Relaxed structures: MgNi2As

Films of MgNi2As with (010) faces were cut to different thicknesses. Each has the bulk's composition, and bare surfaces. Indices refer to the conventional cell of the ordered crystal (Cmcm). The in-plane lattice was held at the bulk's, and all atoms relaxed.

MgNi2As (Cmcm), relaxed in r2SCAN (VASP):
{"group": "Cmcm", "cell": {"a": 3.5, "b": 9.585, "c": 6.582}, "sites": [["As", "4c", 0, 0.2399, 0.25], ["Mg", "4c", 0, 0.039, 0.75], ["Ni", "8f", 0, 0.3596, 0.556]]}

MgNi2As (Cmcm), relaxed in PBEsol (VASP):
{"group": "Cmcm", "cell": {"a": 3.484, "b": 9.579, "c": 6.569}, "sites": [["As", "4c", 0, 0.2384, 0.25], ["Mg", "4c", 0, 0.0402, 0.75], ["Ni", "8f", 0, 0.3597, 0.5552]]}

The (010) surface of MgNi2As (Cmcm), 4.8 Å film, relaxed in r2SCAN (VASP):
8
Lattice="6.5829 0 0 0 3.4997 0 0 0 17.017" pbc="T T F"
Mg 1.646 0 6.847
As 4.937 0 7.697
Ni 3.5 1.75 7.677
Ni 6.374 1.75 7.677
Ni 0.209 0 9.34
Ni 3.083 0 9.34
As 1.646 1.75 9.32
Mg 4.937 1.75 10.17

The (010) surface of MgNi2As (Cmcm), 4.8 Å film, relaxed in PBEsol (VASP):
8
Lattice="6.5693 0 0 0 3.484 0 0 0 17.017" pbc="T T F"
Mg 1.642 0 6.837
As 4.927 0 7.694
Ni 3.484 1.742 7.675
Ni 6.37 1.742 7.675
Ni 0.2 0 9.342
Ni 3.085 0 9.342
As 1.642 1.742 9.323
Mg 4.927 1.742 10.18

The (010) surface of MgNi2As (Cmcm), 9.6 Å film, relaxed in r2SCAN (VASP):
16
Lattice="6.5829 0 0 0 3.4997 0 0 0 21.8055" pbc="T T F"
Mg 1.646 0 6.646
Ni 3.584 1.75 7.666
Ni 6.29 1.75 7.666
As 4.937 0 8.093
As 1.646 1.75 8.802
Ni 0.313 0 9.583
Ni 2.978 0 9.583
Mg 4.937 1.75 10.368
Mg 1.646 1.75 11.437
Ni 3.604 0 12.223
Ni 6.27 0 12.223
As 4.937 1.75 13.003
As 1.646 0 13.713
Ni 0.293 1.75 14.139
Ni 2.999 1.75 14.139
Mg 4.937 0 15.159

The (010) surface of MgNi2As (Cmcm), 9.6 Å film, relaxed in PBEsol (VASP):
16
Lattice="6.5693 0 0 0 3.484 0 0 0 21.8055" pbc="T T F"
Mg 1.642 0 6.645
Ni 3.571 1.742 7.665
Ni 6.283 1.742 7.665
As 4.927 0 8.087
As 1.642 1.742 8.819
Ni 0.305 0 9.588
Ni 2.98 0 9.588
Mg 4.927 1.742 10.355
Mg 1.642 1.742 11.45
Ni 3.589 0 12.217
Ni 6.265 0 12.217
As 4.927 1.742 12.987
As 1.642 0 13.718
Ni 0.286 1.742 14.14
Ni 2.998 1.742 14.14
Mg 4.927 0 15.16

The (010) surface of MgNi2As (Cmcm), 14.4 Å film, relaxed in r2SCAN (VASP):
24
Lattice="6.5829 0 0 0 3.4997 0 0 0 26.594" pbc="T T F"
Mg 1.646 0 6.625
Ni 3.597 1.75 7.649
Ni 6.278 1.75 7.649
As 4.937 0 8.136
As 1.646 1.75 8.756
Ni 0.318 0 9.584
Ni 2.974 0 9.584
Mg 4.937 1.75 10.444
Mg 1.646 1.75 11.35
Ni 3.651 0 12.244
Ni 6.224 0 12.244
As 4.937 1.75 13.161
As 1.646 0 13.433
Ni 0.359 1.75 14.35
Ni 2.932 1.75 14.35
Mg 4.937 0 15.244
Mg 1.646 0 16.15
Ni 3.609 1.75 17.01
Ni 6.265 1.75 17.01
As 4.937 0 17.838
As 1.646 1.75 18.458
Ni 0.305 0 18.945
Ni 2.986 0 18.945
Mg 4.937 1.75 19.969

The (010) surface of MgNi2As (Cmcm), 14.4 Å film, relaxed in PBEsol (VASP):
24
Lattice="6.5693 0 0 0 3.484 0 0 0 26.594" pbc="T T F"
Mg 1.642 0 6.632
Ni 3.584 1.742 7.658
Ni 6.27 1.742 7.658
As 4.927 0 8.14
As 1.642 1.742 8.78
Ni 0.312 0 9.602
Ni 2.973 0 9.602
Mg 4.927 1.742 10.435
Mg 1.642 1.742 11.369
Ni 3.636 0 12.248
Ni 6.218 0 12.248
As 4.927 1.742 13.144
As 1.642 0 13.45
Ni 0.351 1.742 14.346
Ni 2.933 1.742 14.346
Mg 4.927 0 15.225
Mg 1.642 0 16.159
Ni 3.596 1.742 16.992
Ni 6.258 1.742 16.992
As 4.927 0 17.814
As 1.642 1.742 18.454
Ni 0.3 0 18.936
Ni 2.985 0 18.936
Mg 4.927 1.742 19.962
